Relaxed structures: NbCo3

In NbCo3, a fraction x of the Co atoms was replaced by Ni. Every composition used one cell of 8 atoms with 6 of these sites, and the atoms and the lattice relaxed.

NbCo3 (Fmmm), spin-polarized, relaxed in LDA (VASP) (doubtful):
{"group": "Fmmm", "cell": {"a": 5.065, "b": 5.067, "c": 7.151}, "sites": [["Co", "4b", 0, 0, 0.5], ["Co", "8f", 0.25, 0.25, 0.25], ["Nb", "4a", 0, 0, 0]]}

NbCo3 (Fmmm), spin-polarized, relaxed in r2SCAN+rVV10 (our DFT code):
{"group": "Fmmm", "cell": {"a": 5.089, "b": 5.09, "c": 7.447}, "sites": [["Co", "4b", 0, 0, 0.5], ["Co", "8f", 0.25, 0.25, 0.25], ["Nb", "4a", 0, 0, 0]]}

NbCo3 (Fmmm), spin-polarized, relaxed in MS0 (VASP):
{"group": "Fmmm", "cell": {"a": 5.055, "b": 5.059, "c": 7.772}, "sites": [["Co", "4b", 0, 0, 0.5], ["Co", "8f", 0.25, 0.25, 0.25], ["Nb", "4a", 0, 0, 0]]}

Nb2Co5Ni (Cmmm), spin-polarized, relaxed in PBEsol (our DFT code):
{"group": "Cmmm", "cell": {"a": 5.118, "b": 7.196, "c": 5.119}, "sites": [["Co", "2d", 0, 0, 0.5], ["Co", "8m", 0.25, 0.25, 0.2511], ["Nb", "2a", 0, 0, 0], ["Nb", "2c", 0, 0.5, 0.5], ["Ni", "2b", 0, 0.5, 0]]}

Nb2Co3Ni3 (C222), spin-polarized, relaxed in PBEsol (our DFT code):
{"group": "C222", "cell": {"a": 5.108, "b": 7.266, "c": 5.101}, "sites": [["Co", "2d", 0, 0, 0.5], ["Co", "4k", 0.25, 0.25, 0.2536], ["Nb", "2a", 0, 0, 0], ["Nb", "2c", 0, 0.5, 0.5], ["Ni", "2b", 0, 0.5, 0], ["Ni", "4k", 0.25, 0.25, 0.7504]]}

Nb2Co3Ni3 (C222), spin-polarized, relaxed in LDA (VASP):
{"group": "C222", "cell": {"a": 5.073, "b": 7.219, "c": 5.063}, "sites": [["Co", "2d", 0, 0, 0.5], ["Co", "4k", 0.25, 0.25, 0.2534], ["Nb", "2a", 0, 0, 0], ["Nb", "2c", 0, 0.5, 0.5], ["Ni", "2b", 0, 0.5, 0], ["Ni", "4k", 0.25, 0.25, 0.7501]]}

Nb2Co3Ni3 (C222), spin-polarized, relaxed in r2SCAN+rVV10 (our DFT code):
{"group": "C222", "cell": {"a": 5.152, "b": 7.269, "c": 5.152}, "sites": [["Co", "2d", 0, 0, 0.5], ["Co", "4k", 0.25, 0.25, 0.2536], ["Nb", "2a", 0, 0, 0], ["Nb", "2c", 0, 0.5, 0.5], ["Ni", "2b", 0, 0.5, 0], ["Ni", "4k", 0.25, 0.25, 0.7512]]}

Nb2Co3Ni3 (C222), spin-polarized, relaxed in MS0 (VASP):
{"group": "C222", "cell": {"a": 5.176, "b": 7.255, "c": 5.173}, "sites": [["Co", "2d", 0, 0, 0.5], ["Co", "4k", 0.25, 0.25, 0.2513], ["Nb", "2a", 0, 0, 0], ["Nb", "2c", 0, 0.5, 0.5], ["Ni", "2b", 0, 0.5, 0], ["Ni", "4k", 0.25, 0.25, 0.7503]]}

Nb2Co3Ni3 (C222), spin-polarized, relaxed in HSE06 (our DFT code):
{"group": "C222", "cell": {"a": 5.246, "b": 7.323, "c": 5.225}, "sites": [["Co", "2d", 0, 0, 0.5], ["Co", "4k", 0.25, 0.25, 0.2523], ["Nb", "2a", 0, 0, 0], ["Nb", "2c", 0, 0.5, 0.5], ["Ni", "2b", 0, 0.5, 0], ["Ni", "4k", 0.25, 0.25, 0.753]]}

Nb2CoNi5 (C222), relaxed in PBEsol (our DFT code):
{"group": "C222", "cell": {"a": 5.112, "b": 7.269, "c": 5.113}, "sites": [["Co", "2a", 0, 0, 0], ["Nb", "4k", 0.25, 0.25, 0.7546], ["Ni", "2b", 0, 0.5, 0], ["Ni", "2c", 0, 0.5, 0.5], ["Ni", "2d", 0, 0, 0.5], ["Ni", "4k", 0.25, 0.25, 0.2524]]}

NbNi3 (Fmmm), relaxed in LDA (VASP):
{"group": "Fmmm", "cell": {"a": 5.049, "b": 5.05, "c": 7.34}, "sites": [["Nb", "4a", 0, 0, 0], ["Ni", "4b", 0, 0, 0.5], ["Ni", "8f", 0.25, 0.25, 0.25]]}

NbNi3 (Fmmm), relaxed in r2SCAN+rVV10 (our DFT code):
{"group": "Fmmm", "cell": {"a": 5.083, "b": 5.086, "c": 7.392}, "sites": [["Nb", "4a", 0, 0, 0], ["Ni", "4b", 0, 0, 0.5], ["Ni", "8f", 0.25, 0.25, 0.25]]}

NbNi3 (Fmmm), relaxed in HSE06 (our DFT code):
{"group": "Fmmm", "cell": {"a": 5.067, "b": 5.076, "c": 7.426}, "sites": [["Nb", "4a", 0, 0, 0], ["Ni", "4b", 0, 0, 0.5], ["Ni", "8f", 0.25, 0.25, 0.25]]}
